Relaxed structures: Ag2O

One point defect at a time was put into Ag2O: O vacancy; Ag vacancy. The perfect cell has 27 atoms. Its lattice was held, and the atoms relaxed.

A neutral O vacancy in Ag2O (P-3m1), 27-atom cell, relaxed in PBE (VASP):
{"group": "R-3m", "cell": {"a": 9.59, "c": 14.929}, "sites": [["Ag", "18h", 0.1043, 0.2085, 0.0921], ["Ag", "18h", 0.1051, 0.5525, 0.0964], ["Ag", "18h", 0.1091, 0.2182, 0.7632], ["O", "6c", 0, 0, 0.3398], ["O", "18f", 0, 0.3241, 0]]}

A neutral Ag vacancy in Ag2O (P-3m1), 27-atom cell, relaxed in PBE (VASP):
{"group": "R3m", "cell": {"a": 9.59, "c": 14.929}, "sites": [["Ag", "3a", 0, 0, 0.208], ["Ag", "3a", 0, 0, 0.542], ["Ag", "9b", 0.1082, 0.2163, 0.0152], ["Ag", "9b", 0.1094, 0.2187, 0.3468], ["Ag", "9b", 0.11, 0.2201, 0.6848], ["Ag", "18c", 0.0059, 0.3362, 0.5404], ["O", "9b", 0.216, 0.4319, 0.437], ["O", "9b", 0.2195, 0.1097, 0.4469], ["O", "9b", 0.2222, 0.4444, 0.7806]]}
